Relaxed structures: ZrN

In ZrN, one N atom in 27 was replaced by O or Se. All runs used one cell of 54 atoms, in which the atoms and the lattice relaxed.

O substituting for N in ZrN (Fm-3m), 1 in 27, relaxed in r2SCAN:
{"group": "Fm-3m", "cell": {"a": 13.762}, "sites": [["N", "24e", 0, 0, 0.334], ["N", "32f", 0.1667, 0.1667, 0.3333], ["N", "48h", 0, 0.1654, 0.1654], ["O", "4a", 0, 0, 0], ["Zr", "4b", 0, 0, 0.5], ["Zr", "24e", 0, 0, 0.1729], ["Zr", "32f", 0.1665, 0.1665, 0.1665], ["Zr", "48i", 0, 0.1677, 0.3323]]}

O substituting for N in ZrN (Fm-3m), 1 in 27, relaxed in r2SCAN+D3(BJ)-ATM:
{"group": "Fm-3m", "cell": {"a": 13.732}, "sites": [["N", "24e", 0, 0, 0.334], ["N", "32f", 0.1667, 0.1667, 0.3333], ["N", "48h", 0, 0.1654, 0.1654], ["O", "4a", 0, 0, 0], ["Zr", "4b", 0, 0, 0.5], ["Zr", "24e", 0, 0, 0.1728], ["Zr", "32f", 0.1665, 0.1665, 0.1665], ["Zr", "48i", 0, 0.1677, 0.3323]]}

Se substituting for N in ZrN (Fm-3m), 1 in 27, relaxed in r2SCAN:
{"group": "Fm-3m", "cell": {"a": 13.871}, "sites": [["N", "24e", 0, 0, 0.3391], ["N", "32f", 0.1669, 0.1669, 0.3331], ["N", "48h", 0, 0.1669, 0.1669], ["Se", "4a", 0, 0, 0], ["Zr", "4b", 0, 0, 0.5], ["Zr", "24e", 0, 0, 0.1837], ["Zr", "32f", 0.1662, 0.1662, 0.1662], ["Zr", "48i", 0, 0.1675, 0.3325]]}

Se substituting for N in ZrN (Fm-3m), 1 in 27, relaxed in PBEsol:
{"group": "Fm-3m", "cell": {"a": 13.765}, "sites": [["N", "24e", 0, 0, 0.3389], ["N", "32f", 0.1669, 0.1669, 0.3331], ["N", "48h", 0, 0.1669, 0.1669], ["Se", "4a", 0, 0, 0], ["Zr", "4b", 0, 0, 0.5], ["Zr", "24e", 0, 0, 0.183], ["Zr", "32f", 0.1664, 0.1664, 0.1664], ["Zr", "48i", 0, 0.1673, 0.3327]]}

Se substituting for N in ZrN (Fm-3m), 1 in 27, relaxed in r2SCAN+D3(BJ)-ATM:
{"group": "Fm-3m", "cell": {"a": 13.841}, "sites": [["N", "24e", 0, 0, 0.3391], ["N", "32f", 0.167, 0.167, 0.333], ["N", "48h", 0, 0.1669, 0.1669], ["Se", "4a", 0, 0, 0], ["Zr", "4b", 0, 0, 0.5], ["Zr", "24e", 0, 0, 0.1836], ["Zr", "32f", 0.1662, 0.1662, 0.1662], ["Zr", "48i", 0, 0.1675, 0.3325]]}
